Relaxed structures: HfPdCu

One point defect at a time was put into HfPdCu: Cu vacancy; Pd-on-Hf antisite; H interstitial. The perfect cell has 24 atoms. Its lattice was held, and the atoms relaxed.

HfPdCu (P4/nmm), relaxed in PBEsol:
{"group": "P4/nmm", "origin": 2, "cell": {"a": 3.371, "c": 8.282}, "sites": [["Cu", "2c", 0.25, 0.25, 0.9266], ["Hf", "2c", 0.25, 0.25, 0.2479], ["Pd", "2c", 0.25, 0.25, 0.5958]]}

A neutral Cu vacancy in HfPdCu (P4/nmm), 24-atom cell, relaxed in r2SCAN:
{"group": "I4mm", "cell": {"a": 6.777, "c": 16.693}, "sites": [["Cu", "2a", 0, 0, 0.9642], ["Cu", "4b", 0, 0.5, 0.4644], ["Cu", "8c", 0.2378, 0.2378, 0.0371], ["Hf", "2a", 0, 0, 0.1297], ["Hf", "2a", 0, 0, 0.6086], ["Hf", "4b", 0, 0.5, 0.1232], ["Hf", "8c", 0.2475, 0.2475, 0.3773], ["Pd", "2a", 0, 0, 0.2985], ["Pd", "2a", 0, 0, 0.8022], ["Pd", "4b", 0, 0.5, 0.2993], ["Pd", "8c", 0.2415, 0.2415, 0.7006]]}

A neutral Cu vacancy in HfPdCu (P4/nmm), 24-atom cell, relaxed in PBEsol:
{"group": "I4mm", "cell": {"a": 6.742, "c": 16.564}, "sites": [["Cu", "2a", 0, 0, 0.9638], ["Cu", "4b", 0, 0.5, 0.4642], ["Cu", "8c", 0.2387, 0.2387, 0.0373], ["Hf", "2a", 0, 0, 0.1293], ["Hf", "2a", 0, 0, 0.6092], ["Hf", "4b", 0, 0.5, 0.1234], ["Hf", "8c", 0.2473, 0.2473, 0.3771], ["Pd", "2a", 0, 0, 0.2972], ["Pd", "2a", 0, 0, 0.8017], ["Pd", "4b", 0, 0.5, 0.2989], ["Pd", "8c", 0.2416, 0.2416, 0.7012]]}

A neutral Pd-on-Hf antisite in HfPdCu (P4/nmm), 24-atom cell, relaxed in r2SCAN:
{"group": "I4mm", "cell": {"a": 6.777, "c": 16.693}, "sites": [["Cu", "2a", 0, 0, 0.4645], ["Cu", "2a", 0, 0, 0.9646], ["Cu", "4b", 0, 0.5, 0.4638], ["Cu", "8c", 0.2442, 0.2442, 0.0366], ["Hf", "2a", 0, 0, 0.6253], ["Hf", "4b", 0, 0.5, 0.1235], ["Hf", "8c", 0.2492, 0.2492, 0.8764], ["Pd", "2a", 0, 0, 0.1187], ["Pd", "2a", 0, 0, 0.2982], ["Pd", "2a", 0, 0, 0.7977], ["Pd", "4b", 0, 0.5, 0.2988], ["Pd", "8c", 0.2492, 0.2492, 0.7017]]}

A neutral Pd-on-Hf antisite in HfPdCu (P4/nmm), 24-atom cell, relaxed in PBEsol:
{"group": "I4mm", "cell": {"a": 6.742, "c": 16.564}, "sites": [["Cu", "2a", 0, 0, 0.4642], ["Cu", "2a", 0, 0, 0.9645], ["Cu", "4b", 0, 0.5, 0.4635], ["Cu", "8c", 0.2442, 0.2442, 0.0369], ["Hf", "2a", 0, 0, 0.6252], ["Hf", "4b", 0, 0.5, 0.1237], ["Hf", "8c", 0.2493, 0.2493, 0.8762], ["Pd", "2a", 0, 0, 0.1193], ["Pd", "2a", 0, 0, 0.2972], ["Pd", "2a", 0, 0, 0.7971], ["Pd", "4b", 0, 0.5, 0.2983], ["Pd", "8c", 0.2494, 0.2494, 0.7023]]}

A neutral H interstitial in HfPdCu (P4/nmm), 24-atom cell, relaxed in r2SCAN:
{"group": "I-4m2", "cell": {"a": 6.777, "c": 16.693}, "sites": [["Cu", "8i", 0, 0.2473, 0.964], ["Cu", "8i", 0, 0.2521, 0.4631], ["H", "2c", 0, 0.5, 0.25], ["Hf", "8i", 0, 0.2485, 0.1238], ["Hf", "8i", 0, 0.2522, 0.6226], ["Pd", "8i", 0, 0.2419, 0.2987], ["Pd", "8i", 0, 0.2507, 0.7989]]}

A neutral H interstitial in HfPdCu (P4/nmm), 24-atom cell, relaxed in PBEsol:
{"group": "I-4m2", "cell": {"a": 6.742, "c": 16.564}, "sites": [["Cu", "8i", 0, 0.2474, 0.9638], ["Cu", "8i", 0, 0.2517, 0.4628], ["H", "2c", 0, 0.5, 0.25], ["Hf", "8i", 0, 0.2486, 0.1239], ["Hf", "8i", 0, 0.2524, 0.6226], ["Pd", "8i", 0, 0.2415, 0.2981], ["Pd", "8i", 0, 0.2509, 0.7984]]}
